Relaxed structures: ZnAl2Te4

The crystal structure of ZnAl2Te4 was changed from P-42m to I-4 or Fd-3m. The composition was held, and the atoms and the lattice relaxed within each structure's symmetry.

ZnAl2Te4 (P-42m), relaxed in LDA (GPAW):
{"group": "P-42m", "cell": {"a": 5.824, "c": 5.927}, "sites": [["Al", "2f", 0, 0.5, 0.5], ["Te", "4n", 0.2697, 0.2697, 0.2284], ["Zn", "1a", 0, 0, 0]]}

ZnAl2Te4 (I-4), relaxed in LDA (GPAW):
{"group": "I-4", "cell": {"a": 5.885, "c": 11.656}, "sites": [["Al", "2b", 0, 0, 0.5], ["Al", "2d", 0, 0.5, 0.75], ["Te", "8g", 0.2303, 0.7312, 0.1344], ["Zn", "2a", 0, 0, 0]]}

ZnAl2Te4 (Fd-3m), relaxed in r2SCAN (VASP):
{"group": "Fd-3m", "origin": 2, "cell": {"a": 11.555}, "sites": [["Al", "16d", 0, 0, 0.5], ["Te", "32e", 0.0082, 0.0082, 0.7418], ["Zn", "8a", 0.125, 0.125, 0.125]]}

ZnAl2Te4 (Fd-3m), relaxed in PBEsol (VASP):
{"group": "Fd-3m", "origin": 2, "cell": {"a": 11.479}, "sites": [["Al", "16d", 0, 0, 0.5], ["Te", "32e", 0.0081, 0.0081, 0.7419], ["Zn", "8a", 0.125, 0.125, 0.125]]}

ZnAl2Te4 (Fd-3m), relaxed in LDA (GPAW):
{"group": "Fd-3m", "origin": 2, "cell": {"a": 11.346}, "sites": [["Al", "16d", 0, 0, 0.5], ["Te", "32e", 0.0076, 0.0076, 0.7424], ["Zn", "8a", 0.125, 0.125, 0.125]]}
